Crystal record: Zn3Cd3S2Se2Te2 (Pm)

Zn3Cd3S2Se2Te2 was derived from Zn3SSeTe (Cm; itself made from ZnSe by substitution) by making a 1 + 1 superlattice of Zn and Cd (010) planes (on the ordered crystal's own axes).

Structure relaxed by PBE in the program VASP. Also run on that structure: the hybrid HSE06 (VASP). Relaxed separately: the machine-learned potential PET-OMat-S.

Computing times, on virtual CPUs of a shared server
Method | k-points | One run
PBE (VASP) | 6×4×2 | not given
r2SCAN (GPAW) | 6×4×2 | 5.6 min on 8 CPUs
HSE06 (VASP) | 3×2×1 | not given
PET-OMat-S | n/a | under 1 s on 1 CPU
One run is the wall time to compute the 12-atom cell from scratch, at fixed geometry with those k-points, plus any analysis of its bands, orbitals and charges, which differs between methods.

Spin-orbit coupling is left out of the properties listed below, though the crystal holds Te. The formation energy's elemental references include the S8 molecule.

Monoclinic, Pm (No. 6), with a = 6.049 Å, b = 4.241 Å, c = 12.723 Å, β = 90.0°
S 1a (0.278, 0, 0.8302), 1b (0.727, 1/2, 0.3324)
Cd 1a (0.034, 0, 0.9945), 1a (0.973, 0, 0.3259), 1a (0.995, 0, 0.6801)
Zn 1b (0.525, 1/2, 0.4931), 1b (0.480, 1/2, 0.8251), 1b (0.497, 1/2, 0.1812)
Se 1a (0.273, 0, 0.1714), 1b (0.726, 1/2, 0.6673)
Te 1a (0.265, 0, 0.4989), 1b (0.728, 1/2, 0.0000)

Property | Method and value
Band gap (eV) | PBE gives 0.50, HSE06 gives 1.43
Formation energy (eV/atom) | PBE gives −0.578, PET-OMat-S gives −0.588
Volume per atom (Å³) | PBE gives 27.20, PET-OMat-S gives 27.27
Bulk modulus (GPa) | PET-OMat-S gives 48
Harmonic-mean electron mass (m_e) | PBE gives 0.080
Harmonic-mean hole mass (m_e) | PBE gives 0.26

In PBE the gap is direct in this ordered cell; the valence edge is mainly Te p.

At 0 K, PET-OMat-S finds no imaginary vibration in a supercell of 48 atoms.